Relaxed structures: CrSi2

In CrSi2, one Cr atom in 9 was replaced by Mo or Sn. All runs used one cell of 27 atoms, in which the atoms and the lattice relaxed.

CrSi2 (started in P6222), relaxed in HISS:
{"group": "P3_212", "cell": {"a": 4.322, "c": 6.232}, "sites": [["Cr", "3b", 0.0002, 0.5001, 0.5], ["Si", "3b", 0.1661, 0.3321, "5/6"], ["Si", "3b", 0.332, 0.166, 0.5]]}

Mo substituting for Cr in CrSi2 (P6222), 1 in 9, relaxed in r2SCAN:
27
Lattice="-6.5994 3.8021 -0.0003 0 -7.6043 0 -2.1996 3.8021 6.3454" pbc="T T T"
Mo -4.4 -3.803 0
Si -2.173 -2.523 0.01
Si -0.024 -1.28 0.01
Si -4.4 -1.235 0
Cr -6.596 0 0
Cr -2.203 0 -0.001
Si -4.4 1.235 0
Si -1.095 -4.445 2.107
Cr -5.506 -1.896 2.116
Cr -1.101 -1.899 2.122
Si -3.304 -0.625 2.115
Si -5.498 0.636 2.111
Si -1.104 0.634 2.116
Cr -3.292 1.893 2.118
Si -3.265 -3.166 2.156
Si -5.533 3.163 2.16
Cr -3.299 -1.899 4.223
Si -5.466 -0.639 4.185
Si -7.733 0.636 4.189
Si -3.296 0.634 4.23
Cr -5.493 1.907 4.229
Si -7.695 3.177 4.23
Si -3.304 3.159 4.238
Si -5.501 4.438 4.234
Cr -7.707 5.696 4.227
Si -2.226 -2.523 6.336
Si -4.376 -1.28 6.335

Mo substituting for Cr in CrSi2 (P6222), 1 in 9, relaxed in PBEsol:
27
Lattice="-6.5985 3.802 -0.0002 0 -7.6041 0 -2.1993 3.802 6.3452" pbc="T T T"
Mo -4.399 -3.803 0
Si -2.174 -2.522 0.009
Si -0.023 -1.281 0.01
Si -4.399 -1.238 0
Cr -6.594 0 0
Cr -2.203 0 -0.001
Si -4.399 1.238 0
Si -1.093 -4.445 2.107
Cr -5.504 -1.897 2.116
Cr -1.1 -1.898 2.123
Si -3.301 -0.626 2.115
Si -5.499 0.637 2.111
Si -1.105 0.635 2.115
Cr -3.293 1.894 2.118
Si -3.269 -3.164 2.155
Si -5.529 3.161 2.159
Cr -3.298 -1.898 4.223
Si -5.469 -0.641 4.186
Si -7.729 0.638 4.19
Si -3.294 0.635 4.23
Cr -5.493 1.906 4.229
Si -7.697 3.176 4.23
Si -3.305 3.159 4.238
Si -5.498 4.439 4.233
Cr -7.704 5.696 4.227
Si -2.225 -2.522 6.336
Si -4.376 -1.281 6.335

Mo substituting for Cr in CrSi2 (P6222), 1 in 9, relaxed in HISS:
27
Lattice="-6.5409 3.7673 -0.0003 0 -7.5345 0 -2.18 3.7673 6.2654" pbc="T T T"
Mo -4.361 -3.767 0
Cr 0 -3.767 0
Si -2.154 -2.498 0.013
Si -0.023 -1.27 0.013
Si -4.361 -1.222 0
Cr -2.181 0.001 0
Si -4.361 1.221 0
Si -1.085 -4.405 2.08
Si -3.23 -3.141 2.132
Cr -5.462 -1.875 2.09
Cr -1.089 -1.883 2.097
Si -3.277 -0.62 2.087
Si -5.447 0.632 2.084
Si -1.095 0.628 2.089
Cr -3.258 1.873 2.09
Si -5.49 3.14 2.136
Si -5.411 -0.627 4.129
Si -7.671 0.626 4.133
Cr -3.271 -1.883 4.168
Si -3.266 0.628 4.176
Cr -5.439 1.892 4.175
Si -7.624 3.148 4.178
Si -3.275 3.129 4.185
Si -5.454 4.399 4.181
Cr -7.643 5.641 4.175
Si -2.207 -2.498 6.252
Si -4.337 -1.27 6.252

Mo substituting for Cr in CrSi2 (P6222), 1 in 9, relaxed in HSE06:
27
Lattice="-6.5792 3.7896 -0.0003 0 -7.5792 0 -2.1928 3.7896 6.3128" pbc="T T T"
Mo -4.386 -3.789 0
Si -2.167 -2.514 0.011
Si -0.023 -1.276 0.011
Si -4.386 -1.231 0
Cr -6.578 0 0
Cr -2.195 0 0
Si -4.386 1.23 0
Si -1.091 -4.431 2.096
Si -3.252 -3.158 2.146
Cr -5.492 -1.887 2.106
Cr -1.096 -1.893 2.112
Si -3.295 -0.623 2.103
Si -5.48 0.635 2.1
Si -1.101 0.631 2.105
Cr -3.279 1.885 2.106
Si -5.519 3.156 2.15
Cr -3.29 -1.893 4.201
Si -5.446 -0.633 4.163
Si -7.713 0.632 4.167
Si -3.285 0.631 4.208
Cr -5.473 1.903 4.206
Si -3.295 3.148 4.216
Si -7.67 3.167 4.209
Si -5.485 4.424 4.212
Cr -7.687 5.675 4.206
Si -2.219 -2.514 6.302
Si -4.363 -1.276 6.301

Sn substituting for Cr in CrSi2 (P6222), 1 in 9, relaxed in r2SCAN:
27
Lattice="-6.6503 3.9005 -0.0845 0 -7.801 0 -2.1348 3.9005 6.3624" pbc="T T T"
Sn -4.434 -3.599 -0.056
Si -4.434 -1.006 -0.056
Si -4.434 1.353 -0.056
Si -6.63 2.582 -0.085
Si -2.238 -5.219 -0.028
Si -2.065 -2.516 0.041
Cr -2.187 -0.008 -0.012
Cr -5.503 -1.954 2.003
Si -1.068 -4.638 2.08
Si -3.304 -0.663 2.096
Si -5.513 0.629 2.07
Si -1.033 0.598 2.116
Cr -3.308 1.883 2.137
Si -5.488 3.132 2.144
Si -3.165 -3.261 2.212
Cr -1.014 -1.958 2.167
Si -7.837 0.64 4.037
Si -5.514 -0.768 4.106
Cr -7.694 5.783 4.112
Cr -3.338 -1.958 4.167
Si -3.319 0.598 4.218
Cr -5.499 1.946 4.247
Si -7.698 3.237 4.153
Si -5.489 4.529 4.18
Si -3.283 3.163 4.254
Si -2.287 -2.516 6.293
Cr -2.165 -0.008 6.346

Sn substituting for Cr in CrSi2 (P6222), 1 in 9, relaxed in PBEsol:
27
Lattice="-6.6479 3.9007 -0.0871 0 -7.8013 0 -2.1316 3.9007 6.366" pbc="T T T"
Sn -4.432 -3.603 -0.058
Si -4.432 -1.013 -0.058
Si -4.432 1.352 -0.058
Si -2.235 -5.22 -0.026
Si -2.067 -2.511 0.04
Cr -2.188 -0.006 -0.016
Cr -5.498 -1.957 2.002
Si -1.067 -4.639 2.081
Si -3.297 -0.665 2.095
Si -5.512 0.629 2.069
Si -1.034 0.597 2.114
Cr -3.307 1.882 2.138
Si -5.484 3.133 2.149
Si -3.172 -3.259 2.213
Cr -1.016 -1.956 2.165
Si -7.823 0.642 4.037
Si -5.511 -0.768 4.101
Cr -7.689 5.783 4.112
Cr -3.332 -1.956 4.172
Si -3.314 0.597 4.223
Cr -5.498 1.944 4.248
Si -7.698 3.235 4.154
Si -5.483 4.529 4.181
Si -3.281 3.163 4.256
Si -2.281 -2.511 6.297
Si -8.761 6.482 6.276
Cr -2.16 -0.006 6.353

Sn substituting for Cr in CrSi2 (P6222), 1 in 9, relaxed in HISS:
27
Lattice="-6.578 3.8798 -0.0818 0 -7.7595 0 -2.1131 3.8798 6.278" pbc="T T T"
Sn -4.385 -3.58 -0.055
Si -4.385 -1.014 -0.055
Si -4.385 1.308 -0.055
Si -6.548 2.571 -0.073
Cr -2.143 -0.018 -0.002
Si -2.043 -2.498 0.055
Cr -5.454 -1.929 1.975
Si -1.057 -4.623 2.059
Si -3.276 -0.66 2.068
Si -5.459 0.639 2.052
Si -1.015 0.6 2.095
Cr -3.272 1.868 2.103
Si -5.429 3.11 2.114
Si -3.12 -3.228 2.185
Cr -0.988 -1.949 2.15
Si -7.764 0.652 3.984
Cr -3.318 -1.949 4.101
Si -5.455 -0.769 4.055
Si -7.608 3.22 4.101
Si -5.425 4.518 4.116
Cr -7.612 5.747 4.065
Si -3.29 0.6 4.156
Cr -5.43 1.95 4.194
Si -3.249 3.137 4.191
Si -2.263 -2.498 6.196
Si -4.335 -1.309 6.242
Cr -2.163 -0.018 6.253

Sn substituting for Cr in CrSi2 (P6222), 1 in 9, relaxed in HSE06:
27
Lattice="-6.6347 3.8991 -0.0898 0 -7.7981 0 -2.1241 3.8991 6.3201" pbc="T T T"
Sn -4.423 -3.586 -0.06
Si -4.423 -1.01 -0.06
Si -4.423 1.334 -0.06
Si -6.613 2.588 -0.088
Cr -2.173 -0.015 -0.006
Si -2.055 -2.514 0.052
Cr -5.501 -1.942 1.978
Si -1.058 -4.649 2.074
Si -3.302 -0.66 2.079
Si -5.504 0.638 2.061
Si -1.023 0.593 2.103
Cr -3.301 1.876 2.118
Si -5.469 3.128 2.125
Si -3.137 -3.256 2.192
Cr -0.993 -1.954 2.167
Si -7.833 0.644 4.008
Cr -3.342 -1.954 4.123
Si -5.501 -0.771 4.075
Si -7.668 3.239 4.121
Si -5.467 4.537 4.139
Cr -7.67 5.775 4.082
Si -3.313 0.593 4.187
Cr -5.47 1.957 4.222
Si -3.277 3.149 4.216
Si -2.281 -2.514 6.238
Si -4.358 -1.311 6.288
Cr -2.163 -0.015 6.296
